Relaxed structures: Y2Sc5N7

Biaxial strain was applied to Y2Sc5N7 in the (0001) plane. Positive strain is tensile. Indices refer to the conventional cell of the ordered crystal (R-3m). On the cubic axes of the simpler crystal in which Sc and Y aren't told apart, (0001) is of the type {111}. The atoms and the rest of the lattice relaxed, so that the only stress is the imposed one.

Y2Sc5N7 (R-3m), relaxed in LDA (VASP):
{"group": "R-3m", "cell": {"a": 3.217, "c": 55.171}, "sites": [["N", "3b", 0, 0, 0.5], ["N", "6c", 0, 0, 0.0749], ["N", "6c", 0, 0, 0.2125], ["N", "6c", 0, 0, 0.3563], ["Sc", "3a", 0, 0, 0], ["Sc", "6c", 0, 0, 0.1437], ["Sc", "6c", 0, 0, 0.4313], ["Y", "6c", 0, 0, 0.2844]]}

Y2Sc5N7 (R-3m), +1% biaxial strain in the (0001) plane, relaxed in LDA (VASP):
{"group": "R-3m", "cell": {"a": 3.249, "c": 54.891}, "sites": [["N", "3b", 0, 0, 0.5], ["N", "6c", 0, 0, 0.0749], ["N", "6c", 0, 0, 0.2125], ["N", "6c", 0, 0, 0.3563], ["Sc", "3a", 0, 0, 0], ["Sc", "6c", 0, 0, 0.1437], ["Sc", "6c", 0, 0, 0.4312], ["Y", "6c", 0, 0, 0.2844]]}

Y2Sc5N7 (R-3m), +2% biaxial strain in the (0001) plane, relaxed in LDA (VASP):
{"group": "R-3m", "cell": {"a": 3.281, "c": 54.61}, "sites": [["N", "3b", 0, 0, 0.5], ["N", "6c", 0, 0, 0.0749], ["N", "6c", 0, 0, 0.2125], ["N", "6c", 0, 0, 0.3563], ["Sc", "3a", 0, 0, 0], ["Sc", "6c", 0, 0, 0.1437], ["Sc", "6c", 0, 0, 0.4312], ["Y", "6c", 0, 0, 0.2844]]}

Y2Sc5N7 (R-3m), +3% biaxial strain in the (0001) plane, relaxed in LDA (VASP):
{"group": "R-3m", "cell": {"a": 3.314, "c": 54.329}, "sites": [["N", "3b", 0, 0, 0.5], ["N", "6c", 0, 0, 0.0748], ["N", "6c", 0, 0, 0.2125], ["N", "6c", 0, 0, 0.3564], ["Sc", "3a", 0, 0, 0], ["Sc", "6c", 0, 0, 0.1437], ["Sc", "6c", 0, 0, 0.4312], ["Y", "6c", 0, 0, 0.2844]]}

Y2Sc5N7 (R-3m), +3% biaxial strain in the (0001) plane, other dimensions held, relaxed in LDA (VASP):
{"group": "R-3m", "cell": {"a": 3.314, "c": 55.171}, "sites": [["N", "3b", 0, 0, 0.5], ["N", "6c", 0, 0, 0.0748], ["N", "6c", 0, 0, 0.2126], ["N", "6c", 0, 0, 0.3564], ["Sc", "3a", 0, 0, 0], ["Sc", "6c", 0, 0, 0.1437], ["Sc", "6c", 0, 0, 0.4312], ["Y", "6c", 0, 0, 0.2844]]}
